CdSn5Se6 (Cmm2)

This crystal was modelled from CdSn5O6 (Cmm2; itself made from SnO by substitution) by replacing O by Se.

The geometry is from rVV10 (our DFT code, 420 eV cutoff) under symmetry constraints. Single-point runs followed with r2SCAN (our DFT code).

Computing times, on virtual CPUs of a shared Intel Xeon (Granite Rapids) server
Method | k-points | One run
rVV10 (our DFT code) | 5×5×6 | 3.9 min on 2 CPUs
r2SCAN (our DFT code) | 5×5×6 | 6.1 min on 1 CPU
One run is the wall time to compute the 12-atom cell from scratch, at fixed geometry with those k-points, plus any analysis of its bands, orbitals and charges, which differs between methods.

An atom moved by 1.0 Å as the cell relaxed, so its bonds may not be those that it was built with. The cell's proportions changed by 60% as it relaxed. A machine-learned potential finds that this structure, once disturbed, distorts and gains at least 11 meV per atom. The density of states is a broadened average over interpolated bands, and can be 20% or more from the value at the Fermi level itself. The geometry comes from the rVV10 functional, which tends to make lattice constants too large, by up to about 3%.

Property | Method and value
Formation energy (eV/atom) | rVV10 gives −0.333
Volume per atom (Å³) | rVV10 gives 28.88
Density of states within 0.4 eV of E_F (states/eV per atom) | rVV10 gives 0.18, r2SCAN gives 0.12

It has no band gap in rVV10, and the states at the Fermi level are mainly Se p and Sn p. Local-orbital LDA in the program CP2K disagrees on the volume per atom, giving 25.76 Å³.

The crystal is orthorhombic (Cmm2). Its primitive cell in extended XYZ format, in Å:
12
Lattice="3.7933 -11.1532 0 3.7933 11.1532 0 0 0 4.096" pbc="T T T"
Se 1.897 5.577 2.932
Se 5.744 -1.91 0.717
Se 5.744 1.91 0.717
Se 1.897 -5.577 2.932
Se 1.843 -1.91 0.717
Se 1.843 1.91 0.717
Cd 3.793 0 0.84
Sn 3.793 -3.147 2.892
Sn 3.793 6.818 0.847
Sn 3.793 3.147 2.892
Sn 3.793 -6.818 0.847
Sn 0 0 3.429